Relaxed structures: MgZnSe2

A uniaxial stress strained MgZnSe2 along [0001]. Positive strain is tensile. The atoms and the rest of the lattice relaxed, so that the only stress is the imposed one.

MgZnSe2 (P-6m2), relaxed in PBEsol+D3(BJ) (GPAW):
{"group": "P-6m2", "cell": {"a": 4.313, "c": 5.549}, "sites": [["Mg", "1a", 0, 0, 0], ["Se", "1b", 0, 0, 0.5], ["Se", "1c", "1/3", "2/3", 0], ["Zn", "1d", "1/3", "2/3", 0.5]]}

MgZnSe2 (P-6m2), relaxed in LDA (SIESTA):
{"group": "P-6m2", "cell": {"a": 4.354, "c": 5.556}, "sites": [["Mg", "1a", 0, 0, 0], ["Se", "1b", 0, 0, 0.5], ["Se", "1c", "1/3", "2/3", 0], ["Zn", "1d", "1/3", "2/3", 0.5]]}

MgZnSe2 (P-6m2), +1% uniaxial strain along [0001], relaxed in PBEsol (VASP):
{"group": "P-6m2", "cell": {"a": 4.344, "c": 5.704}, "sites": [["Mg", "1a", 0, 0, 0], ["Se", "1b", 0, 0, 0.5], ["Se", "1c", "1/3", "2/3", 0], ["Zn", "1d", "1/3", "2/3", 0.5]]}

MgZnSe2 (P-6m2), +1% uniaxial strain along [0001], relaxed in PBEsol+D3(BJ) (GPAW):
{"group": "P-6m2", "cell": {"a": 4.304, "c": 5.604}, "sites": [["Mg", "1a", 0, 0, 0], ["Se", "1b", 0, 0, 0.5], ["Se", "1c", "1/3", "2/3", 0], ["Zn", "1d", "1/3", "2/3", 0.5]]}

MgZnSe2 (P-6m2), +1% uniaxial strain along [0001], relaxed in LDA (SIESTA):
{"group": "P-6m2", "cell": {"a": 4.345, "c": 5.611}, "sites": [["Mg", "1a", 0, 0, 0], ["Se", "1b", 0, 0, 0.5], ["Se", "1c", "1/3", "2/3", 0], ["Zn", "1d", "1/3", "2/3", 0.5]]}

MgZnSe2 (P-6m2), +2% uniaxial strain along [0001], relaxed in PBEsol (VASP):
{"group": "P-6m2", "cell": {"a": 4.335, "c": 5.76}, "sites": [["Mg", "1a", 0, 0, 0], ["Se", "1b", 0, 0, 0.5], ["Se", "1c", "1/3", "2/3", 0], ["Zn", "1d", "1/3", "2/3", 0.5]]}

MgZnSe2 (P-6m2), +2% uniaxial strain along [0001], relaxed in PBEsol+D3(BJ) (GPAW):
{"group": "P-6m2", "cell": {"a": 4.295, "c": 5.66}, "sites": [["Mg", "1a", 0, 0, 0], ["Se", "1b", 0, 0, 0.5], ["Se", "1c", "1/3", "2/3", 0], ["Zn", "1d", "1/3", "2/3", 0.5]]}

MgZnSe2 (P-6m2), +2% uniaxial strain along [0001], relaxed in LDA (SIESTA):
{"group": "P-6m2", "cell": {"a": 4.336, "c": 5.667}, "sites": [["Mg", "1a", 0, 0, 0], ["Se", "1b", 0, 0, 0.5], ["Se", "1c", "1/3", "2/3", 0], ["Zn", "1d", "1/3", "2/3", 0.5]]}

MgZnSe2 (P-6m2), +3% uniaxial strain along [0001], relaxed in PBEsol (VASP):
{"group": "P-6m2", "cell": {"a": 4.326, "c": 5.817}, "sites": [["Mg", "1a", 0, 0, 0], ["Se", "1b", 0, 0, 0.5], ["Se", "1c", "1/3", "2/3", 0], ["Zn", "1d", "1/3", "2/3", 0.5]]}

MgZnSe2 (P-6m2), +3% uniaxial strain along [0001], relaxed in PBEsol+D3(BJ) (GPAW):
{"group": "P-6m2", "cell": {"a": 4.287, "c": 5.715}, "sites": [["Mg", "1a", 0, 0, 0], ["Se", "1b", 0, 0, 0.5], ["Se", "1c", "1/3", "2/3", 0], ["Zn", "1d", "1/3", "2/3", 0.5]]}

MgZnSe2 (P-6m2), +3% uniaxial strain along [0001], relaxed in r2SCAN (GPAW):
{"group": "P-6m2", "cell": {"a": 4.316, "c": 5.927}, "sites": [["Mg", "1a", 0, 0, 0], ["Se", "1b", 0, 0, 0.5], ["Se", "1c", "1/3", "2/3", 0], ["Zn", "1d", "1/3", "2/3", 0.5]]}

MgZnSe2 (P-6m2), +3% uniaxial strain along [0001], relaxed in LDA (SIESTA):
{"group": "P-6m2", "cell": {"a": 4.327, "c": 5.723}, "sites": [["Mg", "1a", 0, 0, 0], ["Se", "1b", 0, 0, 0.5], ["Se", "1c", "1/3", "2/3", 0], ["Zn", "1d", "1/3", "2/3", 0.5]]}

MgZnSe2 (P-6m2), +3% uniaxial strain along [0001], other dimensions held, relaxed in PBEsol (VASP):
{"group": "P-6m2", "cell": {"a": 4.353, "c": 5.817}, "sites": [["Mg", "1a", 0, 0, 0], ["Se", "1b", 0, 0, 0.5], ["Se", "1c", "1/3", "2/3", 0], ["Zn", "1d", "1/3", "2/3", 0.5]]}

MgZnSe2 (P-6m2), +3% uniaxial strain along [0001], other dimensions held, relaxed in PBEsol+D3(BJ) (GPAW):
{"group": "P-6m2", "cell": {"a": 4.313, "c": 5.715}, "sites": [["Mg", "1a", 0, 0, 0], ["Se", "1b", 0, 0, 0.5], ["Se", "1c", "1/3", "2/3", 0], ["Zn", "1d", "1/3", "2/3", 0.5]]}

MgZnSe2 (P-6m2), +3% uniaxial strain along [0001], other dimensions held, relaxed in LDA (SIESTA):
{"group": "P-6m2", "cell": {"a": 4.354, "c": 5.723}, "sites": [["Mg", "1a", 0, 0, 0], ["Se", "1b", 0, 0, 0.5], ["Se", "1c", "1/3", "2/3", 0], ["Zn", "1d", "1/3", "2/3", 0.5]]}
